Relaxed structures from a DFT study of W on Zr's site in HfZrO4 (Cmmm)

They can include metastable forms and reference structures, such as a clean host or a free molecule. Learned potentials proposed many of the starting structures, and made any amorphous part.

A periodic cell (Hf12O48WZr11, charge +2), relaxed in r2SCAN:
72
Lattice="6.855 -6.8707 0 -6.855 -6.8707 0 0 0 -9.7154" pbc="T T T"
Hf 0.037 -6.869 -9.705
Hf 6.815 -6.87 -9.705
O -4.709 -6.869 -9.537
O -2.144 -6.87 -9.54
O -0.016 -12.42 -8.1
Zr 0.002 -10.305 -8.099
O 3.428 -9.019 -8.1
O -3.425 -8.827 -8.1
O 0.019 -8.191 -8.1
W -3.431 -6.881 -8.097
Zr 3.425 -6.876 -8.1
O 0.018 -5.55 -8.1
O -3.424 -4.911 -8.1
O 3.429 -4.727 -8.1
Zr 0.003 -3.433 -8.099
O -0.015 -1.321 -8.1
O -4.708 -6.869 -6.664
O -2.144 -6.87 -6.661
O -1.354 -10.293 -6.485
O 1.356 -10.321 -6.484
Hf 3.43 -10.299 -6.46
Hf 0.043 -6.87 -6.493
O 2.086 -6.871 -6.48
O 4.771 -6.872 -6.482
Hf 6.813 -6.87 -6.495
Hf 3.429 -3.458 -6.456
O -1.353 -3.449 -6.485
O 1.357 -3.423 -6.485
O 0.046 -12.429 -4.875
Zr 0.002 -10.306 -4.864
O -3.425 -8.957 -4.878
O 3.428 -8.998 -4.867
O -0.045 -8.183 -4.875
Zr 3.432 -6.877 -4.852
O -0.045 -5.559 -4.874
O -3.425 -4.79 -4.875
O 3.429 -4.748 -4.866
Zr 0.002 -3.435 -4.864
O 0.048 -1.312 -4.875
Zr -3.422 -6.875 -4.843
Hf -3.426 -10.294 -3.241
O -1.348 -10.317 -3.242
O 1.351 -10.295 -3.242
Hf -6.852 -6.872 -3.243
O -4.741 -6.873 -3.241
O -2.11 -6.873 -3.24
Hf 0.006 -6.871 -3.242
O 2.079 -6.873 -3.243
O 4.78 -6.874 -3.242
Hf -3.426 -3.45 -3.241
O -1.348 -3.424 -3.242
O 1.351 -3.447 -3.243
O 0.046 -12.43 -1.611
Zr 0.002 -10.305 -1.62
O -3.427 -8.958 -1.607
O 3.429 -8.999 -1.617
O -0.044 -8.183 -1.611
Zr -3.425 -6.874 -1.632
Zr 3.43 -6.878 -1.632
O -0.044 -5.559 -1.611
O -3.427 -4.789 -1.609
O 3.43 -4.747 -1.619
Zr 0.002 -3.434 -1.621
O 0.047 -1.311 -1.61
O -1.353 -10.293 0.001
O 1.356 -10.321 0
Hf 3.43 -10.301 -0.021
O 2.086 -6.871 -0.005
O 4.77 -6.872 -0.003
Hf 3.429 -3.455 -0.026
O -1.352 -3.449 0
O 1.357 -3.423 0

A periodic cell (Hf12O48WZr11, atomic moments summing to 1.9 μB), relaxed in r2SCAN:
72
Lattice="6.855 -6.8707 0 -6.855 -6.8707 0 0 0 -9.7154" pbc="T T T"
O -4.787 -6.872 -9.714
Hf -0.005 -6.873 -9.706
O -2.104 -6.872 -9.644
O -0.015 -12.417 -8.103
Zr 0.002 -10.308 -8.099
O 3.429 -9.01 -8.1
O -3.426 -8.915 -8.099
O 0.019 -8.198 -8.097
W -3.426 -6.871 -8.1
Zr 3.429 -6.872 -8.098
O 0.019 -5.547 -8.097
O -3.426 -4.828 -8.1
O 3.429 -4.734 -8.1
Zr 0.002 -3.437 -8.099
O -0.016 -1.327 -8.103
O -4.747 -6.872 -6.554
Hf -3.424 -10.288 -6.478
O -1.344 -10.298 -6.478
O 1.352 -10.317 -6.483
Hf -6.846 -6.872 -6.494
O -2.065 -6.872 -6.485
Hf -0.009 -6.873 -6.482
O 2.088 -6.872 -6.483
O 4.78 -6.872 -6.484
Hf -3.423 -3.455 -6.477
O -1.343 -3.446 -6.478
O 1.352 -3.427 -6.483
O 0.021 -12.422 -4.871
Zr 0.006 -10.307 -4.863
O -3.437 -8.978 -4.858
O 3.434 -8.993 -4.87
O 0.003 -8.196 -4.855
Zr -3.399 -6.872 -4.884
Zr 3.425 -6.871 -4.865
O 0.003 -5.548 -4.856
O -3.437 -4.766 -4.858
O 3.433 -4.751 -4.87
Zr 0.007 -3.438 -4.862
O 0.021 -1.322 -4.871
Hf -3.426 -10.306 -3.243
O -1.345 -10.313 -3.247
O 1.348 -10.302 -3.237
Hf -6.841 -6.872 -3.25
O -4.766 -6.872 -3.239
O -2.086 -6.872 -3.244
Hf -0.011 -6.872 -3.236
O 2.084 -6.872 -3.239
O 4.775 -6.872 -3.244
Hf -3.426 -3.438 -3.243
O -1.346 -3.431 -3.247
O 1.349 -3.442 -3.237
O 0 -12.42 -1.629
Zr -0.004 -10.309 -1.622
O -3.415 -8.978 -1.626
O 3.424 -8.994 -1.614
O -0.018 -8.193 -1.613
Zr -3.453 -6.872 -1.599
Zr 3.434 -6.872 -1.619
O -0.018 -5.552 -1.613
O -3.415 -4.766 -1.626
O 3.424 -4.75 -1.614
Zr -0.003 -3.435 -1.622
O 0 -1.324 -1.629
Hf -3.428 -10.288 -0.006
O -1.348 -10.297 -0.001
O 1.346 -10.317 -0.006
Hf -6.843 -6.872 -0.002
O 2.079 -6.872 0
O 4.77 -6.872 -0.001
Hf -3.428 -3.455 -0.007
O -1.349 -3.447 -0.001
O 1.346 -3.427 -0.006

A periodic cell (Hf12O48WZr11, charge -2, atomic moments summing to 1.8 μB), relaxed in r2SCAN:
72
Lattice="6.855 -6.8707 0 -6.855 -6.8707 0 0 0 -9.7154" pbc="T T T"
Hf -3.425 -10.281 -9.711
Hf -6.795 -6.871 -9.683
O -4.78 -6.875 -9.683
O -2.069 -6.875 -9.697
Hf -0.055 -6.871 -9.685
Hf -3.425 -3.477 -9.707
O -0.084 -12.403 -8.099
Zr 0.002 -10.31 -8.099
O -3.422 -8.982 -8.119
O 3.427 -8.997 -8.106
O 0.077 -8.209 -8.099
Zr 3.431 -6.871 -8.123
O 0.085 -5.534 -8.1
O -3.423 -4.766 -8.102
O 3.427 -4.748 -8.101
Zr 0.003 -3.434 -8.099
O -0.077 -1.34 -8.098
W -3.422 -6.877 -7.949
O -4.966 -6.85 -6.603
O -1.889 -6.85 -6.579
Hf -3.426 -10.263 -6.499
O -1.342 -10.283 -6.475
O 1.342 -10.324 -6.473
Hf 0.06 -6.872 -6.454
O 2.127 -6.874 -6.484
O 4.733 -6.874 -6.487
Hf 6.8 -6.872 -6.45
Hf -3.426 -3.467 -6.497
O -1.339 -3.453 -6.474
O 1.344 -3.412 -6.473
Zr -3.432 -6.875 -5.119
Zr -0.002 -10.306 -4.857
O -3.426 -8.987 -4.87
O 3.432 -8.994 -4.863
O -3.427 -4.756 -4.877
O 3.432 -4.75 -4.869
Zr -0.001 -3.437 -4.856
O -0.049 -12.408 -4.837
O 0.046 -8.204 -4.839
Zr 3.431 -6.87 -4.847
O 0.051 -5.539 -4.839
O -0.045 -1.335 -4.837
Hf -3.427 -10.299 -3.249
O -1.345 -10.292 -3.237
O 1.349 -10.323 -3.24
Hf -6.799 -6.872 -3.218
O -4.786 -6.874 -3.225
O -2.069 -6.873 -3.224
Hf -0.056 -6.871 -3.22
O 2.083 -6.873 -3.239
O 4.776 -6.872 -3.236
Hf -3.427 -3.455 -3.248
O -1.345 -3.455 -3.237
O 1.349 -3.423 -3.239
O -0.004 -12.413 -1.609
Zr 0.003 -10.306 -1.617
O -3.429 -8.995 -1.628
O 3.43 -9.002 -1.626
O 0.015 -8.202 -1.611
Zr -3.427 -6.878 -1.613
Zr 3.428 -6.879 -1.623
O 0.012 -5.541 -1.611
O -3.429 -4.758 -1.626
O 3.43 -4.752 -1.63
Zr 0.003 -3.437 -1.617
O -0.007 -1.331 -1.609
O -1.34 -10.294 -0.009
O 1.345 -10.324 -0.005
O 2.085 -6.873 -0.015
O 4.773 -6.873 -0.014
O -1.341 -3.454 -0.007
O 1.345 -3.424 -0.007

A periodic cell (Hf12O48WZr11, charge -1, atomic moments summing to 2.8 μB), relaxed in r2SCAN:
72
Lattice="6.855 -6.8707 0 -6.855 -6.8707 0 0 0 -9.7154" pbc="T T T"
Hf -3.425 -10.281 -9.706
Hf -6.834 -6.872 -9.714
Hf -0.019 -6.872 -9.713
Hf -3.425 -3.463 -9.707
O -0.019 -12.415 -8.1
Zr 0.002 -10.308 -8.099
O -3.426 -8.988 -8.1
O 3.429 -8.991 -8.1
O 0.022 -8.2 -8.1
W -3.426 -6.872 -8.099
Zr 3.429 -6.872 -8.099
O 0.021 -5.544 -8.099
O -3.426 -4.756 -8.1
O 3.429 -4.753 -8.1
Zr 0.002 -3.437 -8.099
O -0.018 -1.329 -8.1
Hf -3.426 -10.28 -6.493
O -1.341 -10.306 -6.478
O 1.344 -10.309 -6.476
Hf -6.832 -6.872 -6.486
O -4.797 -6.872 -6.473
O -2.055 -6.872 -6.476
Hf -0.019 -6.872 -6.485
O 2.084 -6.872 -6.48
O 4.774 -6.872 -6.481
Hf -3.426 -3.464 -6.494
O -1.341 -3.438 -6.478
O 1.344 -3.436 -6.476
O -0.004 -12.417 -4.858
Zr 0 -10.308 -4.863
O -3.425 -8.988 -4.859
O 3.43 -8.988 -4.863
O 0.005 -8.198 -4.858
Zr -3.425 -6.872 -4.904
Zr 3.43 -6.872 -4.865
O 0.005 -5.546 -4.858
O -3.425 -4.756 -4.859
O 3.43 -4.756 -4.863
Zr 0.001 -3.436 -4.863
O -0.004 -1.327 -4.858
O -1.344 -10.305 -3.241
O 1.348 -10.309 -3.243
Hf 3.429 -10.301 -3.243
Hf -6.834 -6.872 -3.242
O -4.771 -6.872 -3.241
O -2.081 -6.872 -3.241
Hf -0.018 -6.872 -3.243
O 2.081 -6.872 -3.243
O 4.777 -6.872 -3.241
O -1.344 -3.438 -3.241
O 1.348 -3.435 -3.243
Hf 3.429 -3.442 -3.243
O -0.003 -12.417 -1.626
Zr 0.003 -10.308 -1.622
O -3.426 -8.989 -1.625
O 3.428 -8.988 -1.622
O 0.008 -8.197 -1.627
Zr -3.427 -6.872 -1.578
Zr 3.429 -6.872 -1.619
O 0.008 -5.547 -1.627
O -3.426 -4.756 -1.625
O 3.428 -4.756 -1.622
Zr 0.003 -3.437 -1.621
O -0.002 -1.327 -1.626
O -1.34 -10.306 -0.008
O 1.344 -10.308 -0.007
O -4.798 -6.872 -0.007
O -2.054 -6.872 -0.01
O 2.085 -6.872 -0.003
O 4.773 -6.872 -0.004
O -1.34 -3.438 -0.008
O 1.344 -3.436 -0.007

A periodic cell (Hf12O48WZr11, charge +1, atomic moments summing to 1 μB), relaxed in r2SCAN:
72
Lattice="6.855 -6.8707 0 -6.855 -6.8707 0 0 0 -9.7154" pbc="T T T"
Hf 0.006 -6.871 -9.71
Hf 6.851 -6.871 -9.71
O -4.748 -6.871 -9.635
O -2.103 -6.871 -9.636
O -0.018 -12.417 -8.1
Zr 0.002 -10.306 -8.1
O 3.429 -9.024 -8.1
O -3.426 -8.824 -8.1
O 0.021 -8.196 -8.1
W -3.426 -6.875 -8.099
Zr 3.428 -6.874 -8.1
O 0.022 -5.546 -8.1
O -3.425 -4.916 -8.1
O 3.429 -4.721 -8.1
Zr 0.002 -3.436 -8.1
O -0.017 -1.325 -8.1
O -4.749 -6.871 -6.564
O -2.104 -6.871 -6.564
O -1.352 -10.287 -6.485
O 1.355 -10.328 -6.485
Hf 0.007 -6.871 -6.49
O 2.087 -6.872 -6.482
O 4.77 -6.872 -6.482
Hf 6.851 -6.871 -6.49
O -1.352 -3.456 -6.484
Hf -3.426 -3.434 -6.459
O 1.356 -3.416 -6.485
Hf 3.429 -3.446 -6.457
O 0.018 -12.422 -4.867
Zr 0.002 -10.306 -4.862
O -3.426 -8.974 -4.867
O 3.428 -8.999 -4.872
O -0.015 -8.192 -4.868
Zr -3.425 -6.873 -4.873
Zr 3.429 -6.875 -4.86
O -0.015 -5.551 -4.867
O -3.426 -4.771 -4.866
O 3.428 -4.747 -4.871
Zr 0.002 -3.437 -4.862
O 0.019 -1.321 -4.868
Hf -3.426 -10.293 -3.241
O -1.346 -10.315 -3.242
O 1.349 -10.298 -3.242
Hf -6.846 -6.872 -3.242
O -4.759 -6.873 -3.241
O -2.093 -6.872 -3.242
Hf -0.005 -6.872 -3.242
O 2.083 -6.873 -3.242
O 4.775 -6.873 -3.242
Hf -3.426 -3.45 -3.242
O -1.346 -3.427 -3.242
O 1.35 -3.445 -3.242
O 0.018 -12.422 -1.617
Zr 0.002 -10.307 -1.621
O -3.427 -8.974 -1.618
O 3.43 -8.999 -1.612
O -0.015 -8.191 -1.617
Zr -3.426 -6.872 -1.609
Zr 3.429 -6.875 -1.624
O -0.015 -5.551 -1.617
O -3.427 -4.771 -1.619
O 3.43 -4.747 -1.613
Zr 0.001 -3.436 -1.621
O 0.018 -1.321 -1.616
O -1.353 -10.287 0.001
O 1.355 -10.327 0
O 2.088 -6.872 -0.002
O 4.771 -6.872 -0.001
O -1.352 -3.456 0
Hf -3.426 -3.434 -0.025
O 1.356 -3.416 0.001
Hf 3.429 -3.446 -0.027

A periodic cell (Hf12O48WZr11, charge -2, atomic moments summing to 1.9 μB), relaxed in r2SCAN:
72
Lattice="6.855 -6.8707 0 -6.855 -6.8707 0 0 0 -9.7154" pbc="T T T"
O 1.36 -10.359 -9.692
Hf -6.786 -6.899 -9.679
Hf -0.044 -6.9 -9.675
O 2.092 -6.918 -9.702
O 4.788 -6.92 -9.702
Hf -3.412 -3.566 -9.669
O -1.328 -3.491 -9.694
O 1.35 -3.493 -9.714
Hf 3.445 -3.544 -9.712
O -4.761 -6.94 -9.642
O -2.07 -6.931 -9.648
O -3.4 -9.025 -8.271
O -0.08 -12.433 -8.089
Zr 0.01 -10.336 -8.082
O 3.443 -9.05 -8.086
O 0.041 -8.23 -8.075
Zr 3.438 -6.888 -8.09
O 0.104 -5.563 -8.086
Zr 0.021 -3.465 -8.082
O -0.017 -1.36 -8.074
O -3.416 -4.832 -8.045
O 3.439 -4.781 -8.045
W -3.419 -6.986 -7.916
O -1.339 -10.256 -6.464
O 1.345 -10.347 -6.455
Hf -3.413 -10.103 -6.507
O 2.122 -6.931 -6.461
O 4.756 -6.924 -6.463
Hf 6.825 -6.885 -6.454
O -4.918 -6.696 -6.486
O -1.914 -6.721 -6.49
Hf -3.416 -3.498 -6.456
O -1.318 -3.478 -6.457
O 1.368 -3.381 -6.463
Hf 0.054 -6.888 -6.449
Zr -3.417 -6.965 -5.042
O 3.442 -4.777 -4.895
O -0.061 -12.438 -4.819
Zr 0.004 -10.334 -4.842
O 3.444 -9.028 -4.831
O 0.02 -8.228 -4.828
Zr 3.441 -6.875 -4.835
O 0.082 -5.566 -4.822
O -3.409 -4.799 -4.846
Zr 0.02 -3.461 -4.841
O 0.004 -1.356 -4.831
O -3.407 -9.022 -4.736
O -1.324 -10.356 -3.21
O 1.358 -10.349 -3.231
Hf -6.796 -6.9 -3.21
O -4.771 -6.92 -3.209
O -2.06 -6.919 -3.206
Hf -0.036 -6.9 -3.211
O 2.091 -6.922 -3.218
O 4.788 -6.921 -3.217
Hf -3.413 -3.519 -3.235
O -1.328 -3.48 -3.227
O 1.356 -3.485 -3.215
Hf 3.443 -3.543 -3.236
O 0.032 -12.452 -1.593
Zr 0.023 -10.341 -1.6
O -3.413 -9.073 -1.622
O 3.441 -9.073 -1.589
O 0.024 -8.235 -1.592
Zr -3.418 -6.975 -1.58
Zr 3.439 -6.98 -1.601
O -0.001 -5.582 -1.592
O 3.442 -4.855 -1.627
O -3.416 -4.829 -1.602
Zr 0.014 -3.468 -1.601
O 0.001 -1.365 -1.592
O -1.318 -10.369 -0.003

A periodic cell (Hf24O96WZr23, charge +2), relaxed in r2SCAN:
144
Lattice="-13.71 0 0 -6.855 -6.8707 9.7154 -6.855 6.8707 9.7154" pbc="T T T"
Hf -6.811 0 0.013
Hf -0.047 0 0.013
O -11.57 0 0.183
O -8.996 0 0.182
W -10.285 -0.006 1.621
Zr -3.43 -0.001 1.62
O -11.569 0 3.054
O -8.996 0 3.056
O -15.795 -0.001 3.242
Hf -13.758 0 3.227
Hf -6.809 0 3.227
O -4.772 -0.001 3.243
O -10.283 -2.093 4.84
O -13.675 -1.315 4.842
O -6.891 -1.314 4.843
O -13.676 1.313 4.843
O -6.891 1.313 4.843
O -10.282 2.089 4.841
O -17.138 -2.113 4.865
Zr -17.138 -0.001 4.877
Zr -10.28 -0.002 4.888
O -17.138 2.111 4.866
Zr -13.708 3.436 4.857
Zr -6.858 3.436 4.857
O -11.614 -0.001 6.45
Hf -17.138 -3.444 6.463
O -15.057 -3.431 6.475
O -12.363 -3.442 6.48
Hf -10.283 -3.429 6.495
O -8.203 -3.441 6.48
O -5.508 -3.431 6.475
O -15.789 -0.002 6.478
Hf -13.71 -0.001 6.475
O -8.951 -0.002 6.451
Hf -6.855 -0.001 6.476
O -4.777 -0.001 6.479
Hf -17.138 3.442 6.462
O -15.058 3.43 6.476
O -12.363 3.44 6.48
Hf -10.283 3.427 6.494
O -8.203 3.44 6.48
O -5.508 3.429 6.476
O -13.746 -5.558 8.112
O -6.821 -5.558 8.113
O -17.138 -4.781 8.114
O -10.283 -4.76 8.09
Zr -13.713 -3.435 8.098
Zr -6.853 -3.435 8.098
O -17.138 -2.126 8.106
O -10.283 -2.108 8.094
O -13.707 -1.323 8.092
O -6.858 -1.323 8.092
Zr -17.137 -0.004 8.103
Zr -10.284 -0.001 8.119
O -13.707 1.321 8.092
O -6.859 1.321 8.092
O -17.137 2.122 8.105
O -10.283 2.106 8.094
Zr -13.713 3.433 8.098
Zr -6.853 3.433 8.098
O -17.138 4.778 8.115
O -10.283 4.758 8.091
O -13.745 5.556 8.113
O -6.82 5.556 8.113
O -19.212 -3.451 9.724
O -15.063 -3.451 9.724
Hf -17.138 -3.426 9.696
O -12.365 -3.439 9.711
Hf -10.283 -3.434 9.718
O -8.201 -3.438 9.711
O -18.479 -0.001 9.716
O -15.797 -0.001 9.717
Hf -13.708 -0.001 9.716
O -11.629 -0.001 9.714
O -8.937 -0.001 9.714
Hf -6.858 -0.001 9.716
O -19.212 3.449 9.725
Hf -17.138 3.417 9.693
O -15.063 3.45 9.724
O -12.365 3.436 9.711
Hf -10.283 3.432 9.718
O -8.201 3.437 9.711
O -11.627 6.87 9.713
O -8.94 6.869 9.714
O -20.584 -5.55 11.335
O -13.692 -5.55 11.335
O -17.137 -4.91 11.335
O -10.283 -4.763 11.336
Zr -20.573 -3.432 11.335
Zr -13.703 -3.432 11.335
O -17.138 -2.148 11.336
O -10.283 -2.116 11.336
O -20.564 -1.323 11.336
O -13.711 -1.323 11.336
Zr -17.138 -0.003 11.335
Zr -10.282 -0.001 11.336
O -20.565 1.321 11.336
O -13.711 1.321 11.336
O -17.138 2.145 11.335
O -10.282 2.114 11.336
Zr -20.573 3.431 11.336
Zr -13.702 3.43 11.335
O -10.283 4.761 11.336
O -17.138 4.912 11.335
O -20.583 5.549 11.335
O -13.692 5.549 11.335
O -19.212 -3.451 12.947
O -15.063 -3.451 12.947
O -19.212 3.449 12.947
O -15.063 3.449 12.946
O -21.911 -3.438 12.96
Hf -17.138 -3.426 12.975
O -12.365 -3.439 12.96
Hf -10.283 -3.434 12.954
O -22.647 -0.001 12.958
Hf -20.568 -0.001 12.955
O -18.479 -0.001 12.954
O -15.797 -0.001 12.954
Hf -13.708 -0.001 12.955
O -11.629 -0.001 12.957
O -21.911 3.437 12.96
Hf -17.138 3.416 12.979
O -12.365 3.437 12.96
Hf -10.283 3.432 12.954
O -23.993 -2.108 14.577
O -17.138 -2.126 14.565
O -20.568 -1.323 14.579
O -13.707 -1.323 14.579
Zr -17.137 -0.004 14.569
Zr -10.284 -0.001 14.555
O -20.568 1.321 14.579
O -13.707 1.321 14.579
O -23.993 2.106 14.577
O -17.138 2.122 14.567
Zr -20.563 3.433 14.573
Zr -13.713 3.433 14.573
O -22.66 -0.002 16.221
Hf -20.566 -0.001 16.196
O -18.487 -0.002 16.193
O -15.789 -0.002 16.193
Hf -13.71 -0.001 16.196
O -11.615 -0.001 16.222
Zr -23.991 -0.001 17.785
Zr -17.138 -0.001 17.794

A periodic cell (Hf24O96WZr23, atomic moments summing to 1.9 μB), relaxed in r2SCAN:
144
Lattice="-13.71 0 0 -6.855 -6.8707 9.7154 -6.855 6.8707 9.7154" pbc="T T T"
Hf -13.707 0 0.002
O -11.647 0 0.017
Hf -6.855 0 0.012
O -4.777 0 -0.001
O -8.956 0 0.085
W -10.282 0 1.619
Zr -3.427 0 1.619
O -15.787 0 3.239
Hf -13.71 0 3.226
O -11.608 0 3.154
O -8.917 0 3.221
Hf -6.858 0 3.237
O -4.764 0 3.242
O -13.691 -1.321 4.848
Zr -10.258 0 4.813
O -13.691 1.321 4.848
Zr -6.854 -3.435 4.858
O -17.134 -2.115 4.86
O -10.291 -2.108 4.852
O -6.849 -1.324 4.86
Zr -17.134 0 4.858
O -6.849 1.324 4.861
O -17.134 2.114 4.86
O -10.291 2.108 4.852
Zr -6.854 3.434 4.858
Hf -17.137 -3.436 6.479
O -15.055 -3.429 6.474
O -12.365 -3.442 6.48
Hf -10.283 -3.435 6.475
O -8.203 -3.434 6.475
O -5.507 -3.437 6.479
O -15.783 0 6.479
Hf -13.695 0 6.471
O -11.62 0 6.456
O -8.936 0 6.455
Hf -6.852 0 6.477
O -4.768 0 6.481
Hf -17.136 3.436 6.479
O -15.055 3.429 6.474
O -12.365 3.441 6.48
Hf -10.284 3.435 6.475
O -8.203 3.434 6.475
O -5.507 3.437 6.479
O -13.729 -5.55 8.106
O -6.861 -5.547 8.093
O -17.128 -4.763 8.102
O -10.285 -4.756 8.094
Zr -13.714 -3.435 8.097
Zr -6.856 -3.436 8.095
O -17.139 -2.119 8.107
O -10.283 -2.113 8.091
O -13.707 -1.323 8.094
O -6.854 -1.323 8.096
Zr -17.132 0 8.097
Zr -10.284 0 8.078
O -13.707 1.322 8.094
O -6.855 1.323 8.097
O -17.138 2.119 8.107
O -10.283 2.113 8.091
Zr -13.714 3.435 8.098
Zr -6.856 3.436 8.095
O -17.129 4.763 8.102
O -10.285 4.756 8.093
O -13.729 5.55 8.106
O -6.86 5.548 8.093
O -19.219 -3.442 9.717
Hf -17.14 -3.45 9.714
O -15.059 -3.444 9.721
O -12.365 -3.433 9.712
Hf -10.283 -3.432 9.714
O -8.203 -3.433 9.713
O -18.481 0 9.718
O -15.79 0 9.72
Hf -13.705 0 9.714
O -11.626 0 9.709
O -8.939 0 9.709
Hf -6.858 0 9.715
O -19.219 3.442 9.716
O -15.059 3.444 9.721
O -12.365 3.433 9.713
Hf -10.284 3.432 9.714
O -8.203 3.433 9.713
Hf -17.14 3.45 9.714
O -20.584 -5.546 11.334
O -13.691 -5.546 11.335
O -17.137 -4.828 11.335
O -10.282 -4.756 11.335
Zr -20.568 -3.436 11.334
Zr -13.707 -3.437 11.335
O -17.137 -2.136 11.335
O -10.283 -2.112 11.335
O -20.567 -1.323 11.335
O -13.707 -1.323 11.334
Zr -17.137 0 11.335
Zr -10.282 0 11.335
O -20.568 1.323 11.335
O -13.707 1.323 11.334
O -17.137 2.136 11.335
O -10.282 2.112 11.335
Zr -20.568 3.436 11.334
Zr -13.707 3.436 11.335
O -17.137 4.828 11.335
O -10.283 4.755 11.335
O -20.584 5.546 11.334
O -13.69 5.546 11.335
O -19.216 -3.444 12.948
O -18.485 0 12.949
O -19.216 3.444 12.948
Hf -17.135 -3.45 12.956
O -21.91 -3.433 12.957
O -15.056 -3.442 12.953
O -12.362 -3.433 12.956
Hf -10.281 -3.432 12.955
O -22.649 0 12.96
Hf -20.57 0 12.954
O -15.794 0 12.951
Hf -13.706 0 12.954
O -11.626 0 12.96
O -21.91 3.433 12.957
O -15.056 3.443 12.952
O -12.362 3.432 12.956
Hf -10.281 3.432 12.955
Hf -17.135 3.45 12.955
Zr -20.56 -3.435 14.571
O -23.992 -2.113 14.578
O -17.137 -2.119 14.562
O -20.568 -1.323 14.575
O -13.71 -1.323 14.573
Zr -23.991 0 14.591
Zr -17.143 0 14.572
O -20.568 1.323 14.575
O -13.71 1.323 14.573
O -23.992 2.113 14.578
O -17.136 2.119 14.562
Zr -20.56 3.435 14.572
O -22.655 0 16.213
Hf -20.58 0 16.198
O -18.492 0 16.191
O -15.796 0 16.188
Hf -13.713 0 16.192
O -11.629 0 16.214
Zr -17.141 0 17.811
Zr -24.016 0 17.856
O -15.801 0 19.427

A periodic cell (Hf24O96WZr23, charge -2, atomic moments summing to 1.9 μB), relaxed in r2SCAN:
144
Lattice="-13.71 0 0 -6.855 -6.8707 9.7154 -6.855 6.8707 9.7154" pbc="T T T"
Hf -13.684 0.008 0.01
Hf -6.882 0.007 0.01
O -11.648 -0.03 0.066
O -8.918 -0.029 0.064
Zr -3.428 0.003 1.598
W -10.284 -0.059 1.778
O -15.827 0.006 3.233
Hf -13.757 0.032 3.231
Hf -6.809 0.031 3.232
O -4.739 0.005 3.233
O -11.785 0.22 3.201
O -8.782 0.209 3.201
Zr -10.284 -0.038 4.624
Zr -13.707 -3.42 4.85
Zr -6.859 -3.42 4.849
O -13.731 -1.317 4.846
O -6.834 -1.318 4.847
O -10.281 2.131 4.841
O -3.427 2.115 4.849
O -10.281 -2.102 4.938
O -3.427 -2.125 4.857
Zr -17.137 -0.004 4.863
O -13.789 1.345 4.871
O -6.78 1.344 4.87
O -11.647 0.004 6.439
O -8.918 0.004 6.44
Hf -10.283 3.424 6.439
Hf -10.283 -3.485 6.451
Hf -17.138 -3.449 6.493
O -15.057 -3.431 6.469
O -12.369 -3.448 6.471
O -8.196 -3.449 6.471
O -5.509 -3.431 6.469
O -15.793 -0.023 6.482
Hf -13.685 0.008 6.464
Hf -6.881 0.008 6.465
O -4.773 -0.022 6.481
Hf -17.138 3.438 6.475
O -12.367 3.437 6.462
O -8.198 3.438 6.463
O -15.057 3.46 6.475
O -5.509 3.458 6.474
Zr -10.283 -0.007 7.984
O -17.138 2.086 8.046
O -13.718 -5.539 8.098
O -6.847 -5.539 8.099
O -17.138 -4.779 8.104
O -10.282 -4.765 8.108
Zr -13.712 -3.427 8.092
Zr -6.853 -3.427 8.091
O -17.138 -2.137 8.107
O -10.283 -2.12 8.071
O -13.72 -1.318 8.094
O -6.846 -1.318 8.094
Zr -17.138 -0.033 8.087
O -13.706 1.332 8.086
O -6.859 1.332 8.086
O -10.283 2.115 8.08
Zr -13.708 3.445 8.085
Zr -6.856 3.445 8.085
O -17.138 4.736 8.092
O -10.283 4.753 8.079
O -13.703 5.553 8.09
O -6.861 5.553 8.089
Hf -17.138 -3.494 9.749
O -19.224 -3.442 9.714
O -15.051 -3.442 9.713
O -12.362 -3.405 9.7
Hf -10.283 -3.415 9.694
O -8.204 -3.404 9.699
O -18.488 0.018 9.716
O -15.787 0.018 9.715
Hf -13.696 0.013 9.705
O -11.626 0.005 9.69
O -8.94 0.005 9.69
Hf -6.87 0.013 9.706
O -19.231 3.404 9.701
Hf -17.137 3.367 9.712
O -15.043 3.402 9.699
O -12.361 3.443 9.707
Hf -10.283 3.433 9.694
O -8.204 3.444 9.707
O -11.624 6.857 9.696
O -8.941 6.855 9.696
O -17.135 4.763 11.161
O -20.663 -5.523 11.306
O -13.615 -5.523 11.307
O -17.138 -4.781 11.349
O -10.283 -4.748 11.318
Zr -20.569 -3.43 11.326
Zr -13.707 -3.43 11.326
O -17.138 -2.116 11.322
O -10.283 -2.107 11.328
O -20.577 -1.311 11.325
O -13.698 -1.312 11.324
Zr -17.138 0.02 11.332
Zr -10.283 0.005 11.305
O -20.571 1.335 11.335
O -13.705 1.334 11.335
O -10.282 2.116 11.324
Zr -20.564 3.453 11.323
Zr -13.711 3.452 11.323
O -10.283 4.751 11.329
O -20.607 5.553 11.335
O -13.668 5.552 11.334
O -17.138 2.129 11.368
Hf -17.138 -3.459 12.942
O -21.916 -3.416 12.947
O -19.232 -3.42 12.947
O -15.044 -3.42 12.946
O -12.36 -3.416 12.947
Hf -10.283 -3.436 12.945
Hf -20.578 0.006 12.95
O -18.492 -0.006 12.944
O -15.784 -0.006 12.945
Hf -13.698 0.005 12.949
O -21.912 3.423 12.948
O -12.364 3.422 12.948
O -19.216 3.514 12.941
O -15.059 3.514 12.94
Hf -17.138 3.657 12.904
O -22.653 0.005 12.953
O -11.623 0.006 12.953
Hf -10.283 3.434 12.951
O -17.138 2.144 14.515
Zr -20.569 -3.428 14.567
Zr -13.708 -3.427 14.567
O -17.138 -2.097 14.565
O -10.283 -2.111 14.562
O -20.579 -1.311 14.573
O -13.697 -1.311 14.573
Zr -23.993 -0.001 14.61
Zr -17.138 0.042 14.56
O -20.569 1.335 14.564
O -13.707 1.335 14.564
O -10.283 2.109 14.574
O -22.652 -0.003 16.222
Hf -20.581 0.012 16.196
O -18.489 0.025 16.178
O -15.786 0.024 16.178
Hf -13.695 0.012 16.195
O -11.624 -0.002 16.221
Zr -17.138 -0.013 17.806
Zr -23.993 -0.038 17.942
